Relaxed structures from a DFT study of Mn on Si's site in Si3N4 (P31c)

They can include metastable forms and reference structures, such as a clean host or a free molecule. Learned potentials proposed many of the starting structures, and made any amorphous part.

A periodic cell (MnN48Si35, charge -1, atomic moments summing to 3.6 μB), relaxed in r2SCAN:
84
Lattice="3.8763 -6.7139 5.6197 -7.7525 0 5.6197 -3.8763 -6.7139 -5.6197" pbc="T T T"
N -3.879 -6.723 -3.977
N -2.651 -8.84 -2.611
N -6.329 -6.702 -2.593
N -2.631 -4.611 -2.588
N -1.621 -11.133 -1.304
N -5.059 -9.301 -1.292
N -8.79 -6.421 -1.286
N -1.031 -6.407 -1.292
N -5.551 -4.436 -1.256
N -1.166 -2.621 -1.277
Si -3.544 -8.44 -1.167
N -3.867 -6.735 -1.154
Si -5.497 -6.162 -1.156
Si -2.563 -5.602 -1.149
Si -1.351 -10.008 0
Si -6.177 -9.599 -0.002
Si -7.985 -7.273 -0.008
Si -0.191 -7.25 -0.024
Si -5.241 -3.263 -0.011
Si -2.322 -2.888 -0.009
N -2.647 -8.957 0.147
N -6.355 -6.744 0.212
N -2.687 -4.564 0.215
N -0.92 -6.854 1.45
N -1.164 -10.836 1.542
N -5.578 -9.025 1.538
N -8.794 -7.01 1.516
N -5.037 -4.012 1.542
N -1.7 -2.309 1.52
Si 0.308 -11.736 1.649
Si -10.315 -7.84 1.632
Si -5.531 -7.278 1.649
Si -1.634 -0.578 1.635
Mn -2.522 -7.805 1.701
N -4 -6.59 1.701
Si -3.592 -4.971 1.653
N -3.889 -11.217 2.496
N -7.757 -4.472 2.494
N 0.023 -4.427 2.533
Si -4.099 -12.894 2.807
Si -2.313 -10.577 2.831
Si -5.22 -10.152 2.813
Si -7.99 -6.161 2.804
Si -0.191 -6.118 2.787
Si -6.188 -3.809 2.806
Si 1.603 -3.807 2.817
Si -9.112 -3.445 2.813
Si -1.351 -3.422 2.812
N -6.504 -11.318 3.023
N -6.371 -6.712 3.039
N 1.441 -6.684 3.015
N -2.628 -4.574 3.027
N -6.55 -2.129 3.041
N -2.7 -8.962 3.156
N -1.011 -6.388 4.323
N -5.563 -4.405 4.328
Si -6.438 -12.305 4.449
N -5.068 -9.34 4.356
Si -5.49 -6.144 4.423
Si 2.261 -6.137 4.439
Si -2.554 -5.593 4.432
Si -3.588 -8.44 4.489
N -3.862 -6.723 4.464
Si -7.445 -1.707 4.457
N -7.754 -8.954 5.326
N -0.012 -8.94 5.279
N -3.883 -2.245 5.302
Si -6.197 -9.609 5.63
Si -0.221 -7.255 5.599
Si -5.228 -3.283 5.611
N -6.545 -11.303 5.844
N -6.282 -6.756 5.805
N 1.425 -6.732 5.825
N -2.66 -4.58 5.828
N -6.51 -2.126 5.833
N -2.652 -8.838 5.869
N -1.022 -7.033 7.143
N -5.025 -4.094 7.143
N -5.567 -9.032 7.158
Si -5.499 -7.294 7.249
Si -2.557 -7.839 7.272
N -3.867 -6.713 7.272
Si -3.553 -5.013 7.253
N -3.869 -6.725 10.082

A periodic cell (MnN48Si35, charge -3, atomic moments summing to 3.9 μB), relaxed in r2SCAN:
84
Lattice="3.8763 -6.7139 5.6197 -7.7525 0 5.6197 -3.8763 -6.7139 -5.6197" pbc="T T T"
N -3.87 -6.737 -3.983
N -2.652 -8.864 -2.609
N -6.331 -6.723 -2.589
N -2.62 -4.633 -2.594
N -1.605 -11.129 -1.312
N -5.085 -9.302 -1.317
N -8.78 -6.403 -1.286
N -1.032 -6.414 -1.264
N -1.169 -2.608 -1.288
N -3.85 -6.779 -1.186
N -5.482 -4.547 -1.226
Si -3.541 -8.48 -1.148
Si -5.481 -6.235 -1.124
Si -2.57 -5.619 -1.139
Si -1.376 -10.001 0.02
Si -6.216 -9.589 -0.034
Si -7.998 -7.282 -0.009
Si -2.333 -2.87 -0.02
Si -0.232 -7.261 0.057
N -2.707 -9.016 0.173
N -6.376 -6.799 0.217
N -2.669 -4.541 0.192
N -1.145 -10.898 1.516
N -5.663 -9.043 1.508
N -8.797 -7.028 1.527
N -0.94 -6.95 1.534
N -5.056 -3.917 1.48
N -1.678 -2.305 1.502
Si 0.332 -11.755 1.633
Si -10.318 -7.858 1.641
N -4.071 -6.506 1.559
Si -3.643 -4.925 1.597
Si -1.631 -0.576 1.636
Si -5.512 -7.302 1.674
Mn -2.77 -7.932 1.937
N -3.827 -11.158 2.527
N -7.759 -4.48 2.493
N 0.016 -4.445 2.522
Si -4.081 -12.849 2.812
Si -5.185 -10.097 2.802
Si -7.988 -6.177 2.828
Si -0.205 -6.156 2.782
Si -6.183 -3.786 2.759
Si 1.594 -3.828 2.813
Si -9.112 -3.451 2.81
Si -1.359 -3.432 2.789
Si -2.196 -10.612 2.881
N -6.465 -11.31 3
N 1.455 -6.673 3.03
N -2.66 -4.55 2.995
N -6.561 -2.11 3.035
N -6.382 -6.74 3.055
N -2.178 -9.057 3.47
Si -3.551 -8.417 4.307
N -1.007 -6.335 4.345
N -5.594 -4.401 4.306
Si -6.425 -12.288 4.433
N -5.053 -9.36 4.366
Si -5.5 -6.147 4.425
Si 2.269 -6.125 4.445
Si -2.57 -5.566 4.404
Si -7.449 -1.697 4.448
N -3.87 -6.672 4.468
N -7.764 -8.962 5.34
N 0.002 -8.894 5.286
N -3.925 -2.248 5.254
Si -1.437 -9.879 5.454
Si -6.19 -9.602 5.632
Si -0.225 -7.22 5.607
Si -5.25 -3.291 5.589
N -6.52 -11.308 5.839
N -6.3 -6.746 5.818
N 1.432 -6.709 5.835
N -2.68 -4.562 5.805
N -6.525 -2.13 5.831
N -2.719 -8.774 5.866
N -5.028 -4.087 7.131
N -5.576 -9.027 7.172
N -1.026 -6.985 7.152
Si -3.543 -4.995 7.243
Si -2.57 -7.817 7.254
Si -5.502 -7.283 7.251
N -3.876 -6.684 7.289
N -3.857 -6.71 10.088

A periodic cell (MnN48Si35, charge -2, atomic moments summing to 4.5 μB), relaxed in r2SCAN:
84
Lattice="3.8763 -6.7139 5.6197 -7.7525 0 5.6197 -3.8763 -6.7139 -5.6197" pbc="T T T"
N -3.879 -6.722 -3.982
N -2.656 -8.846 -2.623
N -6.328 -6.706 -2.592
N -2.625 -4.623 -2.589
N -1.585 -11.135 -1.31
N -5.1 -9.288 -1.319
N -8.794 -6.419 -1.292
N -1.031 -6.404 -1.269
N -1.171 -2.619 -1.279
Si -3.562 -8.465 -1.18
N -3.869 -6.753 -1.172
N -5.532 -4.456 -1.238
Si -5.496 -6.174 -1.148
Si -2.569 -5.615 -1.14
Si -1.371 -9.999 0.004
Si -6.191 -9.597 -0.014
Si -8.007 -7.28 -0.014
Si -0.178 -7.244 0.015
Si -5.252 -3.245 -0.019
Si -2.33 -2.889 -0.012
N -2.723 -9.048 0.109
N -6.389 -6.756 0.195
N -2.695 -4.561 0.211
N -1.156 -10.836 1.544
N -5.603 -9.024 1.532
N -8.804 -7.011 1.518
N -0.827 -6.899 1.5
N -5.034 -3.958 1.55
N -1.694 -2.312 1.511
Si 0.31 -11.732 1.644
Si -10.322 -7.844 1.631
Si -5.565 -7.269 1.636
N -4.095 -6.537 1.645
Si -3.622 -4.967 1.643
Si -1.633 -0.579 1.639
Mn -2.581 -7.79 1.656
N -3.869 -11.197 2.512
N -7.759 -4.474 2.498
N 0.028 -4.432 2.554
Si -4.088 -12.875 2.809
Si -5.211 -10.141 2.808
Si -8.003 -6.165 2.819
Si -0.164 -6.137 2.797
Si -6.19 -3.802 2.804
Si 1.607 -3.814 2.825
Si -9.116 -3.447 2.811
Si -1.359 -3.435 2.802
Si -2.283 -10.545 2.856
N -6.493 -11.316 3.015
N -6.395 -6.73 3.044
N 1.478 -6.675 3.031
N -2.636 -4.581 3.014
N -6.553 -2.124 3.053
N -2.581 -8.958 3.241
N -5.059 -9.329 4.349
N -0.991 -6.366 4.34
N -5.57 -4.415 4.323
Si -6.434 -12.298 4.446
N -3.851 -6.727 4.445
Si -5.48 -6.16 4.405
Si 2.281 -6.13 4.448
Si -2.547 -5.599 4.415
Si -3.553 -8.445 4.479
Si -7.449 -1.707 4.46
N -7.764 -8.95 5.32
N -0.012 -8.928 5.28
N -3.904 -2.252 5.298
Si -6.202 -9.595 5.621
Si -0.214 -7.243 5.603
Si -5.239 -3.296 5.608
N -6.533 -11.297 5.841
N -6.252 -6.768 5.793
N 1.435 -6.727 5.83
N -2.668 -4.579 5.813
N -6.518 -2.135 5.833
N -2.666 -8.834 5.901
N -5.026 -4.099 7.141
N -5.572 -9.031 7.161
N -1.013 -7.023 7.151
Si -3.547 -5.01 7.247
Si -2.549 -7.833 7.285
Si -5.492 -7.291 7.252
N -3.857 -6.708 7.277
N -3.855 -6.724 10.094

A periodic cell (MnN48Si35, atomic moments summing to 2.8 μB), relaxed in r2SCAN:
84
Lattice="3.8763 -6.7139 5.6197 -7.7525 0 5.6197 -3.8763 -6.7139 -5.6197" pbc="T T T"
N -3.878 -6.719 -3.973
N -2.673 -8.852 -2.62
N -6.327 -6.689 -2.594
N -2.634 -4.606 -2.584
N -1.657 -11.132 -1.304
N -5.038 -9.329 -1.279
N -8.78 -6.406 -1.284
N -1.035 -6.412 -1.278
N -5.56 -4.407 -1.27
N -1.165 -2.622 -1.273
Si -3.559 -8.421 -1.193
N -3.877 -6.721 -1.152
Si -5.508 -6.142 -1.16
Si -2.565 -5.596 -1.153
Si -1.319 -10.012 -0.025
Si -6.179 -9.602 0
Si -7.982 -7.266 -0.006
Si -0.194 -7.285 -0.039
Si -5.235 -3.26 -0.005
Si -2.313 -2.891 0.001
N -2.594 -8.886 0.129
N -6.346 -6.731 0.218
N -2.682 -4.576 0.227
N -1.151 -10.81 1.529
N -5.575 -9.024 1.537
N -8.79 -7.014 1.524
N -0.945 -7 1.499
N -5.045 -4.045 1.536
N -1.695 -2.313 1.531
Si 0.317 -11.735 1.648
Si -10.314 -7.838 1.625
Si -1.632 -0.579 1.64
Mn -2.551 -7.828 1.657
Si -5.547 -7.287 1.657
N -3.977 -6.631 1.717
Si -3.588 -4.976 1.662
N -3.877 -11.189 2.492
N -7.762 -4.473 2.497
N 0.006 -4.468 2.499
Si -4.095 -12.877 2.807
Si -2.297 -10.56 2.809
Si -5.228 -10.153 2.811
Si -7.995 -6.158 2.808
Si -0.198 -6.15 2.819
Si -6.194 -3.812 2.807
Si 1.584 -3.822 2.799
Si -9.112 -3.441 2.816
Si -1.349 -3.436 2.81
N -6.504 -11.316 3.026
N -6.371 -6.708 3.048
N 1.432 -6.701 3.027
N -2.63 -4.585 3.034
N -6.553 -2.129 3.032
N -2.676 -8.884 3.103
N -5.039 -9.34 4.349
N -1.023 -6.4 4.337
N -5.567 -4.397 4.33
Si -6.436 -12.309 4.45
Si -5.508 -6.129 4.441
Si 2.256 -6.144 4.447
Si -2.559 -5.589 4.447
Si -3.588 -8.408 4.49
N -3.88 -6.707 4.469
Si -7.444 -1.706 4.453
N -7.729 -8.969 5.286
N -0.005 -8.944 5.298
N -3.876 -2.238 5.303
Si -6.171 -9.62 5.625
Si -0.219 -7.259 5.616
Si -5.225 -3.275 5.609
N -6.54 -11.304 5.843
N -6.313 -6.741 5.825
N 1.425 -6.732 5.834
N -2.66 -4.578 5.837
N -6.506 -2.12 5.827
N -2.639 -8.822 5.853
N -5.03 -4.094 7.141
N -5.566 -9.032 7.154
N -1.025 -7.018 7.15
Si -2.557 -7.83 7.272
Si -5.504 -7.296 7.255
N -3.875 -6.711 7.271
Si -3.559 -5.011 7.258
N -3.871 -6.721 10.079

A periodic cell (MnN48Si35, charge +2, atomic moments summing to 1.1 μB), relaxed in r2SCAN:
84
Lattice="3.8763 -6.7139 5.6197 -7.7525 0 5.6197 -3.8763 -6.7139 -5.6197" pbc="T T T"
N -3.879 -6.715 -3.956
N -2.668 -8.839 -2.583
N -6.328 -6.672 -2.591
N -2.632 -4.599 -2.588
N -1.692 -11.112 -1.277
N -5.044 -9.334 -1.277
N -8.781 -6.4 -1.279
N -1.033 -6.407 -1.287
N -5.572 -4.395 -1.271
N -1.167 -2.614 -1.28
Si -3.596 -8.408 -1.197
Si -5.53 -6.122 -1.156
Si -2.551 -5.577 -1.163
N -3.887 -6.703 -1.135
Si -0.2 -7.271 -0.053
Si -1.314 -10.017 -0.002
Si -6.198 -9.606 -0.007
Si -7.989 -7.267 -0.007
Si -5.231 -3.262 -0.004
Si -2.307 -2.877 -0.005
N -2.633 -8.831 0.207
N -6.342 -6.737 0.219
N -2.663 -4.571 0.221
N -1.158 -10.813 1.534
N -5.581 -9.04 1.531
N -8.788 -7.013 1.525
N -0.986 -6.994 1.519
N -5.043 -4.082 1.531
N -1.698 -2.31 1.534
Si 0.32 -11.723 1.649
Si -10.304 -7.838 1.64
Si -5.574 -7.326 1.645
N -3.906 -6.699 1.639
Si -3.559 -4.948 1.642
Si -1.643 -0.581 1.646
Mn -2.536 -7.833 1.659
N -3.885 -11.183 2.488
N -7.758 -4.468 2.49
N 0.002 -4.464 2.496
Si -4.104 -12.875 2.809
Si -2.303 -10.588 2.804
Si -5.244 -10.165 2.806
Si -7.987 -6.148 2.793
Si -0.196 -6.133 2.846
Si -6.192 -3.812 2.81
Si 1.577 -3.814 2.809
Si -9.106 -3.434 2.811
Si -1.353 -3.434 2.803
N -6.517 -11.319 3.026
N -6.343 -6.692 3.03
N 1.428 -6.693 3.03
N -2.63 -4.598 3.028
N -6.548 -2.126 3.029
N -2.647 -8.87 3.067
N -5.045 -9.337 4.335
N -1.029 -6.408 4.344
N -5.572 -4.391 4.337
N -3.886 -6.709 4.425
Si -5.525 -6.111 4.444
Si -6.431 -12.303 4.45
Si -3.595 -8.42 4.491
Si 2.241 -6.134 4.459
Si -2.55 -5.582 4.452
Si -7.445 -1.712 4.454
N -7.751 -8.955 5.295
N -0.005 -8.947 5.304
N -3.886 -2.238 5.3
Si -6.178 -9.613 5.623
Si -0.221 -7.263 5.627
Si -5.237 -3.269 5.617
N -6.559 -11.294 5.836
N -2.637 -8.819 5.843
N -6.327 -6.734 5.828
N 1.422 -6.731 5.84
N -2.677 -4.58 5.833
N -6.516 -2.111 5.841
N -5.572 -9.029 7.148
N -1.029 -7.013 7.153
N -3.883 -6.711 7.248
N -5.041 -4.086 7.151
Si -2.55 -7.831 7.271
Si -5.518 -7.301 7.259
Si -3.573 -4.999 7.259
N -3.878 -6.714 10.078

A periodic cell (MnN48Si35, charge -5, atomic moments summing to 2 μB), relaxed in r2SCAN:
84
Lattice="3.8763 -6.7139 5.6197 -7.7525 0 5.6197 -3.8763 -6.7139 -5.6197" pbc="T T T"
N -3.865 -6.723 -4.039
N -6.362 -6.692 -2.633
N -2.588 -4.563 -2.643
N -2.624 -8.813 -2.547
N -1.467 -11.18 -1.358
N -3.961 -6.674 -1.356
N -5.129 -9.226 -1.306
N -8.79 -6.408 -1.304
N -0.915 -6.31 -1.258
N -5.629 -4.365 -1.273
N -1.144 -2.618 -1.285
Si -5.511 -6.098 -1.218
Si -3.518 -8.411 -0.98
Si -2.508 -6.16 -0.535
Si -1.368 -10.079 0.022
Si -6.199 -9.566 -0.022
Si -0.336 -7.339 0.049
Si -7.997 -7.244 -0.009
Si -5.239 -3.235 -0.035
Si -2.305 -2.95 -0.032
N -2.925 -9.562 0.134
N -6.381 -6.709 0.166
N -2.687 -4.581 0.265
Mn -2.527 -7.78 1.062
N -5.651 -8.99 1.531
N -8.797 -6.987 1.52
N -5.024 -3.939 1.548
N -1.68 -2.313 1.504
N -1.129 -10.888 1.555
Si -5.539 -7.228 1.61
N -0.79 -6.98 1.624
Si -1.611 -0.57 1.63
Si 0.37 -11.723 1.691
Si -10.314 -7.828 1.682
N -4.048 -6.549 1.654
Si -3.606 -4.963 1.675
N -7.733 -4.412 2.433
N -3.887 -11.183 2.492
N 0.04 -4.412 2.62
Si -4.099 -12.852 2.791
Si -2.31 -10.453 2.761
Si -5.203 -10.11 2.782
Si -8.026 -6.078 2.822
Si -0.156 -6.133 2.842
Si -6.185 -3.782 2.795
Si -9.142 -3.452 2.789
Si -1.346 -3.39 2.844
Si 1.62 -3.776 2.88
N -6.479 -11.309 2.996
N -2.68 -8.837 2.997
N -6.387 -6.655 2.997
N 1.49 -6.683 3.031
N -2.633 -4.545 3.049
N -6.527 -2.095 3.033
N -5.041 -9.309 4.323
N -5.588 -4.389 4.333
Si -6.432 -12.285 4.435
Si -3.531 -8.393 4.356
N -3.874 -6.685 4.439
N -0.994 -6.345 4.385
Si -5.532 -6.156 4.414
Si 2.313 -6.149 4.428
Si -2.555 -5.58 4.427
Si -7.432 -1.711 4.458
N -7.763 -9.016 5.298
N 0.017 -8.931 5.279
N -3.92 -2.224 5.302
Si -6.182 -9.597 5.608
Si -0.197 -7.247 5.609
Si -5.245 -3.276 5.622
N -6.507 -11.302 5.815
N -2.632 -8.777 5.811
N -6.304 -6.799 5.777
N 1.45 -6.725 5.812
N -2.691 -4.552 5.817
N -6.52 -2.126 5.857
N -5.523 -9.006 7.123
N -1.021 -7.013 7.14
Si -2.564 -7.816 7.24
Si -5.519 -7.283 7.215
N -5.036 -4.074 7.152
N -3.87 -6.687 7.257
Si -3.561 -4.989 7.251
N -3.828 -6.737 10.065

A periodic cell (MnN48Si35, charge -5, atomic moments summing to 3.8 μB), relaxed in r2SCAN:
84
Lattice="3.8763 -6.7139 5.6197 -7.7525 0 5.6197 -3.8763 -6.7139 -5.6197" pbc="T T T"
N -3.879 -6.736 -3.976
N -2.683 -8.878 -2.647
N -6.363 -6.791 -2.581
N -2.623 -4.643 -2.591
N -1.614 -11.137 -1.332
N -5.087 -9.324 -1.326
N -8.813 -6.435 -1.277
N -1.045 -6.421 -1.26
N -5.485 -4.528 -1.302
N -1.168 -2.624 -1.271
Si -3.56 -8.469 -1.19
N -3.879 -6.776 -1.198
Si -5.513 -6.188 -1.169
Si -2.59 -5.627 -1.137
Si -1.362 -9.998 -0.012
Si -6.222 -9.595 -0.036
Si -8.009 -7.278 -0.016
Si -2.325 -2.888 0.007
N -2.66 -8.978 0.069
Si -0.247 -7.28 0.067
N -6.406 -6.74 0.196
N -2.66 -4.562 0.203
N -1.128 -10.856 1.489
N -5.693 -8.993 1.467
N -8.8 -7.037 1.533
N -5.059 -3.936 1.463
N -1.638 -2.319 1.506
Si 0.31 -11.745 1.634
Si -10.327 -7.857 1.626
Si -5.538 -7.262 1.625
N -0.949 -7.013 1.555
N -4.055 -6.55 1.584
Si -3.664 -4.957 1.595
Si -1.639 -0.583 1.649
Mn -2.835 -8.18 1.912
N -3.816 -11.227 2.529
N -7.77 -4.477 2.502
N 0.011 -4.476 2.504
Si -6.177 -3.785 2.736
Si -4.107 -12.866 2.829
Si -2.265 -10.382 2.786
Si -4.807 -9.813 2.756
Si -7.997 -6.174 2.834
Si -0.221 -6.192 2.789
Si 1.586 -3.842 2.793
Si -9.125 -3.452 2.821
Si -1.357 -3.457 2.785
N -6.461 -11.306 3.006
N -6.387 -6.73 3.042
N 1.445 -6.69 3.039
N -2.659 -4.569 2.99
N -6.555 -2.113 3.063
N -1.962 -8.984 3.77
Si -3.524 -8.439 4.322
N -5.594 -4.409 4.3
Si -6.431 -12.259 4.397
N -5.044 -9.351 4.442
N -0.992 -6.315 4.373
Si -5.496 -6.16 4.42
Si 2.267 -6.131 4.446
Si -2.572 -5.576 4.41
N -3.865 -6.684 4.458
Si -7.451 -1.697 4.455
N -3.928 -2.244 5.239
Si -1.468 -9.817 5.338
N -7.751 -8.963 5.309
N 0.042 -8.884 5.373
Si -6.194 -9.626 5.638
Si -0.218 -7.217 5.636
Si -5.245 -3.297 5.582
N -6.522 -11.326 5.849
N -6.313 -6.739 5.819
N 1.439 -6.696 5.85
N -2.698 -4.56 5.797
N -6.526 -2.137 5.83
N -2.789 -8.821 5.961
N -5.031 -4.087 7.122
N -5.623 -9.029 7.2
N -1.046 -6.997 7.161
Si -2.588 -7.823 7.273
Si -5.508 -7.285 7.251
N -3.89 -6.681 7.294
Si -3.512 -4.978 7.286
N -3.867 -6.718 10.1

A periodic cell (MnN48Si35, charge -4, atomic moments summing to 2.9 μB), relaxed in r2SCAN:
84
Lattice="3.8763 -6.7139 5.6197 -7.7525 0 5.6197 -3.8763 -6.7139 -5.6197" pbc="T T T"
N -3.872 -6.731 -4.038
N -2.651 -8.821 -2.55
N -6.369 -6.691 -2.634
N -2.563 -4.627 -2.616
N -1.482 -11.181 -1.359
N -3.975 -6.682 -1.36
N -5.117 -9.257 -1.296
N -8.796 -6.406 -1.309
N -5.628 -4.369 -1.273
N -1.148 -2.621 -1.283
N -0.93 -6.381 -1.241
Si -5.529 -6.099 -1.219
Si -3.56 -8.412 -0.993
Si -2.532 -6.081 -0.605
Si -1.317 -10.101 0.012
Si -6.203 -9.574 -0.018
Si -0.158 -7.274 0.032
Si -8.007 -7.249 -0.014
Si -5.246 -3.231 -0.038
Si -2.307 -2.932 -0.027
N -2.81 -9.443 0.126
N -6.393 -6.707 0.167
N -2.685 -4.57 0.272
Mn -2.673 -7.746 1.157
N -5.647 -8.99 1.531
N -8.804 -6.998 1.523
N -0.809 -6.992 1.54
N -5.03 -3.921 1.547
N -1.686 -2.311 1.509
N -1.115 -10.877 1.564
Si -5.56 -7.229 1.606
Si -1.622 -0.569 1.627
Si 0.37 -11.742 1.705
Si -10.325 -7.84 1.676
N -4.087 -6.498 1.681
Si -3.615 -4.923 1.687
N -3.888 -11.175 2.479
N -7.733 -4.431 2.463
N 0.035 -4.433 2.586
Si -4.104 -12.848 2.783
Si -2.309 -10.456 2.768
Si -5.208 -10.108 2.789
Si -0.17 -6.158 2.798
Si -8.036 -6.099 2.826
Si -6.187 -3.778 2.798
Si -9.14 -3.469 2.807
Si -1.339 -3.399 2.836
Si 1.611 -3.784 2.867
N -6.484 -11.303 3.004
N -2.684 -8.841 3.016
N -6.396 -6.676 3.012
N 1.48 -6.693 3.019
N -6.532 -2.097 3.036
N -2.632 -4.541 3.052
N -5.047 -9.308 4.333
N -0.994 -6.364 4.349
N -5.573 -4.39 4.326
Si -6.437 -12.288 4.436
Si -3.535 -8.398 4.374
N -3.857 -6.688 4.435
Si 2.303 -6.156 4.423
Si -5.495 -6.144 4.388
Si -2.543 -5.58 4.425
Si -7.435 -1.711 4.459
N -7.757 -8.978 5.323
N 0.012 -8.934 5.269
N -3.917 -2.227 5.299
Si -6.179 -9.605 5.619
Si -0.201 -7.249 5.594
Si -5.242 -3.277 5.62
N -6.525 -11.3 5.822
N -2.64 -8.782 5.82
N -6.237 -6.772 5.786
N 1.443 -6.726 5.807
N -2.682 -4.56 5.821
N -6.522 -2.133 5.853
N -5.53 -9.02 7.14
N -1.02 -7.008 7.127
Si -2.552 -7.82 7.245
Si -5.48 -7.295 7.238
N -5.034 -4.078 7.15
N -3.853 -6.69 7.266
Si -3.556 -4.99 7.254
N -3.837 -6.737 10.065

A periodic cell (MnN48Si35, charge -4, atomic moments summing to 4.5 μB), relaxed in r2SCAN:
84
Lattice="3.8763 -6.7139 5.6197 -7.7525 0 5.6197 -3.8763 -6.7139 -5.6197" pbc="T T T"
N -3.878 -6.756 -3.967
N -2.646 -8.868 -2.605
N -6.342 -6.736 -2.586
N -2.62 -4.65 -2.585
N -1.596 -11.129 -1.314
N -5.097 -9.311 -1.331
N -8.784 -6.386 -1.285
N -1.03 -6.422 -1.261
N -1.159 -2.617 -1.267
Si -3.553 -8.5 -1.152
N -3.849 -6.802 -1.181
N -5.439 -4.573 -1.235
Si -5.484 -6.248 -1.124
Si -2.575 -5.633 -1.131
Si -6.248 -9.599 -0.061
Si -1.383 -10.014 0.026
Si -8.007 -7.279 -0.023
Si -2.334 -2.877 -0.01
Si -0.216 -7.257 0.058
N -2.73 -9.055 0.166
N -6.392 -6.786 0.212
N -2.666 -4.55 0.193
N -1.142 -10.901 1.523
N -5.739 -9.034 1.462
N -8.802 -7.035 1.524
N -0.914 -6.942 1.535
N -5.062 -3.897 1.454
N -1.676 -2.314 1.506
Si 0.32 -11.777 1.649
Si -10.319 -7.868 1.641
N -4.079 -6.514 1.552
Si -3.674 -4.925 1.583
Si -1.641 -0.585 1.645
Si -5.517 -7.321 1.661
Mn -2.708 -7.953 1.889
N -3.797 -11.143 2.534
N -7.766 -4.478 2.495
N 0.022 -4.444 2.521
Si -6.179 -3.777 2.734
Si -4.091 -12.818 2.812
Si -5.023 -9.889 2.823
Si -7.991 -6.177 2.823
Si -0.194 -6.152 2.792
Si 1.605 -3.83 2.81
Si -9.118 -3.454 2.834
Si -1.367 -3.447 2.783
Si -2.178 -10.614 2.897
N -6.415 -11.271 2.991
N -6.39 -6.745 3.047
N 1.464 -6.659 3.034
N -2.662 -4.567 2.979
N -6.564 -2.103 3.034
N -2.082 -9.081 3.591
Si -3.62 -8.482 4.234
N -0.999 -6.328 4.348
N -5.599 -4.408 4.293
Si -6.416 -12.245 4.41
N -3.872 -6.705 4.413
Si -5.493 -6.158 4.408
Si 2.283 -6.124 4.449
Si -2.583 -5.592 4.387
Si -7.444 -1.689 4.448
N -5.099 -9.41 4.508
N -3.949 -2.243 5.206
Si -1.464 -9.812 5.342
N 0.026 -8.875 5.3
N -7.785 -8.962 5.373
Si -0.218 -7.209 5.615
Si -5.253 -3.298 5.578
Si -6.232 -9.627 5.707
N -6.289 -6.744 5.815
N 1.442 -6.698 5.841
N -2.708 -4.57 5.773
N -6.532 -2.138 5.834
N -6.551 -11.329 5.864
N -2.749 -8.763 5.869
N -5.018 -4.076 7.13
N -5.624 -9.018 7.233
Si -2.575 -7.813 7.24
N -1.027 -6.972 7.152
Si -5.492 -7.275 7.255
N -3.872 -6.666 7.289
Si -3.506 -4.968 7.263
N -3.846 -6.702 10.087
